Relaxed structures: LaYRuPd

Films of LaYRuPd with (110) faces were cut to different thicknesses. Each has the bulk's composition, and bare surfaces. The in-plane lattice was held at the bulk's, and all atoms relaxed.

LaYRuPd (F-43m), relaxed in r2SCAN+SOC:
{"group": "F-43m", "cell": {"a": 7.054}, "sites": [["La", "4a", 0, 0, 0], ["Pd", "4d", 0.25, 0.25, 0.75], ["Ru", "4c", 0.25, 0.25, 0.25], ["Y", "4b", 0, 0, 0.5]]}

The (110) surface of LaYRuPd (F-43m), 4.9 Å film, relaxed in r2SCAN:
8
Lattice="7.0534 0 0 0 4.9875 0 0 0 15.4631" pbc="T T F"
La 3.489 2.494 6.268
Y 7.015 2.494 6.537
Pd 1.564 0 6.745
Ru 5.566 0 7.16
Ru 2.039 2.494 8.303
Pd 5.091 2.494 8.718
Y 3.488 0 8.927
La 7.015 0 9.195

The (110) surface of LaYRuPd (F-43m), 4.9 Å film, relaxed in PBEsol:
8
Lattice="6.9679 0 0 0 4.927 0 0 0 15.4631" pbc="T T F"
La 3.465 2.464 6.284
Y 6.938 2.464 6.532
Pd 1.567 0 6.777
Ru 5.45 0 7.113
Ru 1.966 2.464 8.35
Pd 5.051 2.464 8.686
Y 3.454 0 8.931
La 6.949 0 9.179

The (110) surface of LaYRuPd (F-43m), 4.9 Å film, relaxed in r2SCAN+SOC:
8
Lattice="7.0539 0 0 0 4.9879 0 0 0 15.4631" pbc="T T F"
La 3.491 2.494 6.268
Y 7.017 2.494 6.538
Pd 1.566 0 6.748
Ru 5.561 0 7.15
Ru 2.034 2.494 8.313
Pd 5.093 2.494 8.715
Y 3.49 0 8.925
La 7.018 0 9.195

The (110) surface of LaYRuPd (F-43m), 7.4 Å film, relaxed in r2SCAN:
12
Lattice="7.0534 0 0 0 4.9875 0 0 0 17.9263" pbc="T T F"
La 3.661 2.494 6.255
Y 0.059 2.494 6.619
Pd 1.756 0 6.671
Ru 5.336 0 6.769
Y 3.448 0 8.963
La 6.891 0 8.963
Ru 1.789 2.494 8.963
Pd 5.041 2.494 8.963
Ru 5.336 0 11.157
Pd 1.756 0 11.255
Y 0.059 2.494 11.307
La 3.661 2.494 11.671

The (110) surface of LaYRuPd (F-43m), 7.4 Å film, relaxed in PBEsol:
12
Lattice="6.9679 0 0 0 4.927 0 0 0 17.9263" pbc="T T F"
La 3.597 2.464 6.298
Y 0.046 2.464 6.622
Pd 1.737 0 6.695
Ru 5.258 0 6.799
Y 3.427 0 8.963
La 6.844 0 8.963
Ru 1.763 2.464 8.963
Pd 5.014 2.464 8.963
Ru 5.258 0 11.127
Pd 1.737 0 11.232
Y 0.046 2.464 11.304
La 3.597 2.464 11.629

The (110) surface of LaYRuPd (F-43m), 7.4 Å film, relaxed in r2SCAN+SOC:
12
Lattice="7.0539 0 0 0 4.9879 0 0 0 17.9263" pbc="T T F"
La 3.658 2.494 6.258
Y 0.056 2.494 6.616
Pd 1.756 0 6.673
Ru 5.336 0 6.767
Y 3.452 0 8.963
La 6.896 0 8.963
Ru 1.79 2.494 8.963
Pd 5.048 2.494 8.963
Ru 5.336 0 11.16
Pd 1.756 0 11.254
Y 0.056 2.494 11.311
La 3.658 2.494 11.669

The (110) surface of LaYRuPd (F-43m), 9.9 Å film, relaxed in r2SCAN:
16
Lattice="7.0534 0 0 0 4.9875 0 0 0 20.3894" pbc="T T F"
La 3.593 2.494 6.286
Y 0.056 2.494 6.53
Pd 1.747 0 6.664
Ru 5.43 0 6.922
Ru 1.838 2.494 8.678
Pd 5.13 2.494 8.817
Y 3.462 0 8.967
La 6.957 0 8.973
La 3.43 2.494 11.417
Y 6.989 2.494 11.422
Pd 1.603 0 11.572
Ru 5.365 0 11.711
Ru 1.904 2.494 13.467
Pd 5.274 2.494 13.725
Y 3.583 0 13.86
La 0.067 0 14.103

The (110) surface of LaYRuPd (F-43m), 9.9 Å film, relaxed in PBEsol:
16
Lattice="6.9679 0 0 0 4.927 0 0 0 20.3894" pbc="T T F"
La 3.539 2.464 6.331
Y 0.041 2.464 6.553
Pd 1.724 0 6.715
Ru 5.338 0 6.951
Ru 1.81 2.464 8.694
Pd 5.089 2.464 8.81
Y 3.434 0 8.992
La 6.896 0 9.009
La 3.413 2.464 11.381
Y 6.918 2.464 11.397
Pd 1.605 0 11.58
Ru 5.294 0 11.695
Ru 1.854 2.464 13.438
Pd 5.208 2.464 13.674
Y 3.525 0 13.836
La 0.055 0 14.059

The (110) surface of LaYRuPd (F-43m), 9.9 Å film, relaxed in r2SCAN+SOC:
16
Lattice="7.0539 0 0 0 4.9879 0 0 0 20.3894" pbc="T T F"
La 3.595 2.494 6.284
Y 0.055 2.494 6.53
Pd 1.747 0 6.667
Ru 5.426 0 6.916
Ru 1.834 2.494 8.686
Pd 5.133 2.494 8.816
Y 3.464 0 8.966
La 6.96 0 8.975
La 3.433 2.494 11.414
Y 6.991 2.494 11.423
Pd 1.606 0 11.574
Ru 5.361 0 11.704
Ru 1.899 2.494 13.474
Pd 5.274 2.494 13.723
Y 3.582 0 13.859
La 0.068 0 14.105
